Relaxed structures: Ge2SSe

Sheets with different numbers of (001) layers were taken from layered Ge2SSe, stacked as in the bulk. Indices refer to the conventional cell of the ordered crystal (Pmc21). Each sheet stands free in vacuum, and its atoms and in-plane lattice relaxed.

Ge2SSe (Pmc21), relaxed in rVV10:
{"group": "Pmc2_1", "cell": {"a": 3.831, "b": 4.491, "c": 11.021}, "sites": [["Ge", "2a", 0, 0.1018, 0.6226], ["Ge", "2b", 0.5, 0.3599, 0.371], ["S", "2b", 0.5, 0.2537, 0.1515], ["Se", "2a", 0, 0.2488, 0.8549]]}

A sheet of Ge2SSe (Pmc21), 1 layer, relaxed in rVV10:
4
Lattice="4.3922 0 0 0 3.8796 0 0 0 15.7375" pbc="T T F"
Se 3.349 0 6.605
Ge 1.558 1.94 6.599
S 1.139 1.94 8.996
Ge 3.895 0 9.134

A sheet of Ge2SSe (Pmc21), 2 layers, relaxed in rVV10:
8
Lattice="4.4537 0 0 0 3.849 0 0 0 21.2498" pbc="T T F"
Se 3.344 0 6.641
Ge 1.563 1.924 6.564
S 1.115 1.924 8.964
Ge 3.949 0 9.187
Ge 2.875 1.924 12.03
Se 1.108 0 12.182
S 3.35 1.924 14.449
Ge 0.511 0 14.7

A sheet of Ge2SSe (Pmc21), 3 layers, relaxed in rVV10:
12
Lattice="4.4648 0 0 0 3.8423 0 0 0 26.7622" pbc="T T F"
Se 3.392 0 6.649
Ge 1.61 1.921 6.57
S 1.158 1.921 8.973
Ge 4.002 0 9.197
Ge 2.878 1.921 12.008
Se 1.121 0 12.198
S 3.357 1.921 14.438
Ge 0.489 0 14.739
Ge 1.574 1.921 17.531
Se 3.343 0 17.688
S 1.094 1.921 19.952
Ge 3.945 0 20.207

A sheet of Ge2SSe (Pmc21), 4 layers, relaxed in rVV10:
16
Lattice="4.4701 0 0 0 3.8392 0 0 0 32.2745" pbc="T T F"
Ge 1.579 1.92 6.574
Se 3.361 0 6.654
S 1.125 1.92 8.976
Ge 3.974 0 9.202
Ge 2.849 1.92 12.014
Se 1.091 0 12.202
S 3.331 1.92 14.446
Ge 0.46 0 14.746
Ge 1.595 1.92 17.511
Se 3.353 0 17.705
S 1.115 1.92 19.944
Ge 3.989 0 20.247
Ge 2.9 1.92 23.039
Se 1.13 0 23.197
S 3.382 1.92 25.459
Ge 0.526 0 25.715
